Relaxed structures: Y3Pd4

In Y3Pd4, one Pd atom in 16 (site 2 of 3) was replaced by Ni or Ag. All runs used one cell of 28 atoms, in which the atoms and the lattice relaxed.

Ag substituting for Pd (site 2 of 3) in Y3Pd4 (R-3), 1 in 16, relaxed in r2SCAN (VASP):
{"group": "R-3", "cell": {"a": 13.247, "c": 11.475}, "sites": [["Ag", "3b", 0, 0, 0.5], ["Pd", "3a", 0, 0, 0], ["Pd", "6c", 0, 0, 0.2552], ["Pd", "18f", 0.0521, 0.7856, 0.3917], ["Pd", "18f", 0.0539, 0.7814, 0.8917], ["Y", "18f", 0.041, 0.8324, 0.1336], ["Y", "18f", 0.0419, 0.8245, 0.6368]]}

Ag substituting for Pd (site 2 of 3) in Y3Pd4 (R-3), 1 in 16, relaxed in PBEsol (VASP):
{"group": "R-3", "cell": {"a": 13.089, "c": 11.352}, "sites": [["Ag", "3b", 0, 0, 0.5], ["Pd", "3a", 0, 0, 0], ["Pd", "6c", 0, 0, 0.2546], ["Pd", "18f", 0.0522, 0.7861, 0.3916], ["Pd", "18f", 0.0539, 0.782, 0.8916], ["Y", "18f", 0.0418, 0.8322, 0.1339], ["Y", "18f", 0.0425, 0.8248, 0.6372]]}
